Relaxed structures: Cu2GeS3

In Cu2GeS3, one Ge atom in 6 was replaced by Si, In or Sn. All runs used one cell of 36 atoms, in which the atoms and the lattice relaxed.

Si substituting for Ge in Cu2GeS3 (Cmc21), 1 in 6, relaxed in r2SCAN:
36
Lattice="-5.5307 -3.2032 6.1292 5.5307 -3.2032 6.1292 0 6.4291 6.141" pbc="T T T"
Ge 0 2.096 2.915
Cu -1.826 -1.049 3.07
Cu 1.826 -1.049 3.07
S -1.845 -1.084 5.342
S 1.845 -1.084 5.342
S 0 2.14 5.261
Ge 0 -2.105 5.986
Ge 0 4.331 5.992
Cu -3.728 -2.147 6.106
Cu 3.728 -2.147 6.106
Cu -1.816 1.062 6.137
Cu 1.816 1.062 6.137
S 0 4.297 8.337
S 0 -2.208 8.354
S -3.687 -2.111 8.379
S 3.687 -2.111 8.379
S -1.851 1.097 8.409
S 1.851 1.097 8.409
Si 0 -4.304 9.045
Ge 0 2.103 9.05
Cu -1.817 -1.059 9.2
Cu 1.817 -1.059 9.2
Cu -3.727 2.169 9.202
Cu 3.727 2.169 9.202
S 0 -4.26 11.284
S 0 2.145 11.393
S -1.852 -1.063 11.471
S 1.852 -1.063 11.471
S -3.68 2.132 11.475
S 3.68 2.132 11.475
Ge 0 -2.076 12.095
Cu -1.814 1.075 12.284
Cu 1.814 1.075 12.284
S 0 -2.122 14.443
S -1.77 1.154 14.571
S 1.77 1.154 14.571

Si substituting for Ge in Cu2GeS3 (Cmc21), 1 in 6, relaxed in PBEsol:
36
Lattice="-5.4913 -3.1778 6.092 5.4913 -3.1778 6.092 0 6.3784 6.104" pbc="T T T"
Ge 0 2.073 2.901
Cu -1.817 -1.044 3.049
Cu 1.817 -1.044 3.049
S 0 2.101 5.248
S -1.855 -1.058 5.299
S 1.855 -1.058 5.299
Ge 0 -2.081 5.949
Ge 0 4.304 5.958
Cu -3.703 -2.124 6.067
Cu 3.703 -2.124 6.067
Cu -1.807 1.058 6.101
Cu 1.807 1.058 6.101
S 0 -2.172 8.32
S -3.638 -2.11 8.318
S 3.638 -2.11 8.318
S 0 4.288 8.304
S -1.861 1.07 8.35
S 1.861 1.07 8.35
Si 0 -4.279 8.991
Ge 0 2.08 8.996
Cu -1.803 -1.057 9.143
Cu 1.803 -1.057 9.143
Cu -3.696 2.151 9.147
Cu 3.696 2.151 9.147
S 0 -4.251 11.229
S 0 2.106 11.34
S -1.861 -1.038 11.393
S 1.861 -1.038 11.393
S -3.631 2.132 11.396
S 3.631 2.132 11.396
Ge 0 -2.054 12.024
Cu -1.803 1.071 12.211
Cu 1.803 1.071 12.211
S 0 -2.081 14.374
S -1.78 1.129 14.474
S 1.78 1.129 14.474

Si substituting for Ge in Cu2GeS3 (Cmc21), 1 in 6, relaxed in HSE06:
36
Lattice="-5.5806 -3.2362 6.1465 5.5806 -3.2362 6.1465 0 6.4944 6.1579" pbc="T T T"
Ge 0 2.125 2.914
Cu -1.84 -1.053 3.077
Cu 1.84 -1.053 3.077
S 0 2.199 5.245
S -1.836 -1.12 5.377
S 1.836 -1.12 5.377
Ge 0 -2.136 5.997
Ge 0 4.366 6.002
Cu -3.771 -2.178 6.123
Cu 3.771 -2.178 6.123
Cu -1.826 1.064 6.15
Cu 1.826 1.064 6.15
S 0 -2.26 8.345
S 0 4.304 8.334
S -3.744 -2.112 8.424
S 3.744 -2.112 8.424
S -1.842 1.132 8.449
S 1.842 1.132 8.449
Si 0 -4.339 9.061
Ge 0 2.134 9.069
Cu -1.825 -1.059 9.221
Cu 1.825 -1.059 9.221
Cu -3.765 2.204 9.225
Cu 3.765 2.204 9.225
S 0 -4.267 11.299
S 0 2.203 11.399
S -1.842 -1.098 11.521
S 1.842 -1.098 11.521
S -3.739 2.129 11.525
S 3.739 2.129 11.525
Ge 0 -2.108 12.122
Cu -1.824 1.075 12.32
Cu 1.824 1.075 12.32
S 0 -2.182 14.458
S -1.764 1.186 14.628
S 1.764 1.186 14.628

In substituting for Ge in Cu2GeS3 (Cmc21), 1 in 6, relaxed in r2SCAN:
36
Lattice="-5.5784 -3.2271 6.1919 5.5784 -3.2271 6.1919 0 6.4491 6.1892" pbc="T T T"
Ge 0 2.106 2.947
Cu -1.806 -1.067 3.102
Cu 1.806 -1.067 3.102
S 0 2.161 5.309
S -1.862 -1.087 5.369
S 1.862 -1.087 5.369
Ge 0 4.365 6.033
Ge 0 -2.069 6.063
Cu -3.701 -2.171 6.234
Cu 3.701 -2.171 6.234
Cu -1.843 1.062 6.188
Cu 1.843 1.062 6.188
S 0 -2.024 8.343
S 0 4.29 8.388
S -3.711 -2.145 8.515
S 3.711 -2.145 8.515
S -1.849 1.081 8.463
S 1.849 1.081 8.463
Ge 0 2.1 9.142
In 0 -4.393 9.157
Cu -1.851 -1.049 9.287
Cu 1.851 -1.049 9.287
Cu -3.714 2.149 9.278
Cu 3.714 2.149 9.278
S -3.725 2.156 11.547
S 0 2.152 11.508
S 3.725 2.156 11.547
S -1.854 -1.11 11.557
S 1.854 -1.11 11.557
S 0 -4.292 11.681
Ge 0 -2.11 12.27
Cu -1.858 1.051 12.342
Cu 1.858 1.051 12.342
S 0 -2.132 14.628
S -2.025 1.009 14.593
S 2.025 1.009 14.593

In substituting for Ge in Cu2GeS3 (Cmc21), 1 in 6, relaxed in PBEsol:
36
Lattice="-5.5361 -3.2033 6.1527 5.5361 -3.2033 6.1527 0 6.3962 6.1471" pbc="T T T"
Ge 0 2.08 2.926
Cu -1.793 -1.068 3.085
Cu 1.793 -1.068 3.085
S -1.871 -1.064 5.329
S 1.871 -1.064 5.329
S 0 2.119 5.292
Ge 0 -2.053 6.029
Ge 0 4.335 5.995
Cu -1.828 1.058 6.145
Cu 1.828 1.058 6.145
Cu -3.672 -2.15 6.193
Cu 3.672 -2.15 6.193
S 0 -1.991 8.317
S -3.659 -2.153 8.45
S 3.659 -2.153 8.45
S -1.86 1.053 8.398
S 1.86 1.053 8.398
S 0 4.274 8.354
In 0 -4.361 9.101
Ge 0 2.071 9.086
Cu -1.843 -1.048 9.226
Cu 1.843 -1.048 9.226
Cu -3.689 2.124 9.214
Cu 3.689 2.124 9.214
S -1.865 -1.087 11.473
S 1.865 -1.087 11.473
S 0 2.104 11.455
S -3.674 2.155 11.461
S 3.674 2.155 11.461
S 0 -4.283 11.619
Ge 0 -2.087 12.192
Cu -1.85 1.047 12.256
Cu 1.85 1.047 12.256
S -2.021 0.985 14.49
S 2.021 0.985 14.49
S 0 -2.096 14.551

Sn substituting for Ge in Cu2GeS3 (Cmc21), 1 in 6, relaxed in r2SCAN:
36
Lattice="-5.5755 -3.2346 6.1852 5.5755 -3.2346 6.1852 0 6.4616 6.1811" pbc="T T T"
Ge 0 2.109 2.951
Cu -1.795 -1.067 3.093
Cu 1.795 -1.067 3.093
S 0 2.159 5.305
S -1.862 -1.09 5.369
S 1.862 -1.09 5.369
Ge 0 -2.086 6.014
Ge 0 4.364 6.026
Cu -3.704 -2.177 6.221
Cu 3.704 -2.177 6.221
Cu -1.832 1.069 6.179
Cu 1.832 1.069 6.179
S 0 -2.034 8.343
S 0 4.296 8.379
S -3.716 -2.144 8.502
S 3.716 -2.144 8.502
S -1.85 1.086 8.461
S 1.85 1.086 8.461
Sn 0 -4.378 9.139
Ge 0 2.098 9.12
Cu -1.853 -1.053 9.281
Cu 1.853 -1.053 9.281
Cu -3.726 2.136 9.271
Cu 3.726 2.136 9.271
S -3.726 2.149 11.549
S 3.726 2.149 11.549
S 0 2.153 11.484
S 0 -4.314 11.642
S -1.855 -1.114 11.558
S 1.855 -1.114 11.558
Ge 0 -2.096 12.256
Cu -1.848 1.059 12.315
Cu 1.848 1.059 12.315
S 0 -2.15 14.604
S -1.993 1.018 14.593
S 1.993 1.018 14.593

Sn substituting for Ge in Cu2GeS3 (Cmc21), 1 in 6, relaxed in PBEsol:
36
Lattice="-5.536 -3.2097 6.1456 5.536 -3.2097 6.1456 0 6.411 6.1412" pbc="T T T"
Ge 0 2.086 2.932
Cu -1.787 -1.062 3.075
Cu 1.787 -1.062 3.075
S -1.871 -1.065 5.328
S 1.871 -1.065 5.328
S 0 2.117 5.288
Ge 0 -2.067 5.978
Ge 0 4.335 5.989
Cu -1.82 1.063 6.139
Cu 1.82 1.063 6.139
Cu -3.677 -2.156 6.179
Cu 3.677 -2.156 6.179
S 0 -1.991 8.31
S 0 4.284 8.345
S -3.667 -2.146 8.438
S 3.667 -2.146 8.438
S -1.861 1.062 8.397
S 1.861 1.062 8.397
Sn 0 -4.347 9.08
Ge 0 2.074 9.066
Cu -1.844 -1.049 9.219
Cu 1.844 -1.049 9.219
Cu -3.699 2.119 9.211
Cu 3.699 2.119 9.211
S 0 2.108 11.43
S -1.867 -1.09 11.473
S 1.867 -1.09 11.473
S -3.677 2.149 11.466
S 3.677 2.149 11.466
S 0 -4.303 11.586
Ge 0 -2.072 12.177
Cu -1.839 1.052 12.236
Cu 1.839 1.052 12.236
S 0 -2.11 14.527
S -2 0.995 14.489
S 2 0.995 14.489

Sn substituting for Ge in Cu2GeS3 (Cmc21), 1 in 6, relaxed in HSE06:
36
Lattice="-5.6234 -3.265 6.2033 5.6234 -3.265 6.2033 0 6.5216 6.1989" pbc="T T T"
Ge 0 2.14 2.951
Cu -1.804 -1.067 3.097
Cu 1.804 -1.067 3.097
S 0 2.22 5.29
S -1.852 -1.12 5.399
S 1.852 -1.12 5.399
Ge 0 -2.108 6.019
Ge 0 4.395 6.033
Cu -3.74 -2.203 6.24
Cu 3.74 -2.203 6.24
Cu -1.843 1.071 6.197
Cu 1.843 1.071 6.197
S 0 -2.102 8.336
S 0 4.297 8.371
S -3.775 -2.136 8.547
S 3.775 -2.136 8.547
S -1.837 1.117 8.506
S 1.837 1.117 8.506
Ge 0 2.128 9.138
Sn 0 -4.417 9.155
Cu -1.857 -1.057 9.309
Cu 1.857 -1.057 9.309
Cu -3.76 2.161 9.301
Cu 3.76 2.161 9.301
S 0 2.22 11.485
S 0 -4.32 11.642
S -1.842 -1.148 11.613
S 1.842 -1.148 11.613
S -3.784 2.146 11.605
S 3.784 2.146 11.605
Ge 0 -2.13 12.285
Cu -1.858 1.06 12.353
Cu 1.858 1.06 12.353
S 0 -2.209 14.621
S -1.983 1.046 14.657
S 1.983 1.046 14.657
